Relaxed structures: K2Mg2Si2O7

In K2Mg2Si2O7, every K atom was replaced by Na or Cs. Each began in the structure of K2Mg2Si2O7, and the atoms and the lattice relaxed within its symmetry.

K2Mg2Si2O7 (P-31m), relaxed in r2SCAN (VASP):
{"group": "P-31m", "cell": {"a": 5.077, "c": 6.586}, "sites": [["K", "2c", "1/3", "2/3", 0], ["Mg", "2d", "1/3", "2/3", 0.5], ["O", "1a", 0, 0, 0], ["O", "6k", 0, 0.3111, 0.3195], ["Si", "2e", 0, 0, 0.2577]]}

K2Mg2Si2O7 (P-31m), relaxed in PBEsol (VASP):
{"group": "P-31m", "cell": {"a": 5.089, "c": 6.582}, "sites": [["K", "2c", "1/3", "2/3", 0], ["Mg", "2d", "1/3", "2/3", 0.5], ["O", "1a", 0, 0, 0], ["O", "6k", 0, 0.3126, 0.3192], ["Si", "2e", 0, 0, 0.2586]]}

Na2Mg2Si2O7 (P-31m), relaxed in PBEsol (VASP):
{"group": "P-31m", "cell": {"a": 5.01, "c": 6.429}, "sites": [["Mg", "2d", "1/3", "2/3", 0.5], ["Na", "2c", "1/3", "2/3", 0], ["O", "1a", 0, 0, 0], ["O", "6k", 0, 0.3193, 0.3127], ["Si", "2e", 0, 0, 0.2562]]}

Cs2Mg2Si2O7 (P-31m), relaxed in PBEsol (VASP):
{"group": "P-31m", "cell": {"a": 5.331, "c": 6.764}, "sites": [["Cs", "2c", "1/3", "2/3", 0], ["Mg", "2d", "1/3", "2/3", 0.5], ["O", "1a", 0, 0, 0], ["O", "6k", 0, 0.2989, 0.3284], ["Si", "2e", 0, 0, 0.2632]]}
